Relaxed structures: GeSi3

In GeSi3, every Ge atom was replaced by C or Sn. Each began in the structure of GeSi3, and the atoms and the lattice relaxed within its symmetry.

GeSi3 (R3), relaxed in PBE (Quantum ESPRESSO):
{"group": "R3", "cell": {"a": 6.747, "c": 19.311}, "sites": [["Ge", "3a", 0, 0, 0.6468], ["Ge", "3a", 0, 0, 0.8519], ["Ge", "3a", 0, 0, 0.9802], ["Si", "3a", 0, 0, 0.1872], ["Si", "3a", 0, 0, 0.3115], ["Si", "3a", 0, 0, 0.5207], ["Si", "9b", 0.0074, 0.3397, 0.022], ["Si", "9b", 0.0075, 0.3345, 0.1452]]}

CSi3 (R3), relaxed in PBE (Quantum ESPRESSO):
{"group": "R3", "cell": {"a": 5.996, "c": 17.211}, "sites": [["C", "3a", 0, 0, 0.6358], ["C", "3a", 0, 0, 0.8726], ["C", "3a", 0, 0, 0.968], ["Si", "3a", 0, 0, 0.1919], ["Si", "3a", 0, 0, 0.3248], ["Si", "3a", 0, 0, 0.5229], ["Si", "9b", 0.0092, 0.3954, 0.3447], ["Si", "9b", 0.0093, 0.281, 0.8166]]}

SnSi3 (R3), relaxed in PBE (Quantum ESPRESSO):
{"group": "R3", "cell": {"a": 7.02, "c": 20.063}, "sites": [["Si", "3a", 0, 0, 0.4805], ["Si", "3a", 0, 0, 0.6905], ["Si", "3a", 0, 0, 0.814], ["Si", "9b", 0.0043, 0.3074, 0.6415], ["Si", "9b", 0.0048, 0.3643, 0.1894], ["Sn", "3a", 0, 0, 0.017], ["Sn", "3a", 0, 0, 0.1555], ["Sn", "3a", 0, 0, 0.3496]]}

SnSi3 (R3), held on the lattice of GeSi3, relaxed in PBE (Quantum ESPRESSO):
{"group": "R3", "cell": {"a": 6.747, "c": 19.311}, "sites": [["Si", "3a", 0, 0, 0.1851], ["Si", "3a", 0, 0, 0.3065], ["Si", "3a", 0, 0, 0.5223], ["Si", "9b", 0.0339, 0.3623, 0.0253], ["Si", "9b", 0.0342, 0.3393, 0.1443], ["Sn", "3a", 0, 0, 0.6526], ["Sn", "3a", 0, 0, 0.8428], ["Sn", "3a", 0, 0, 0.982]]}
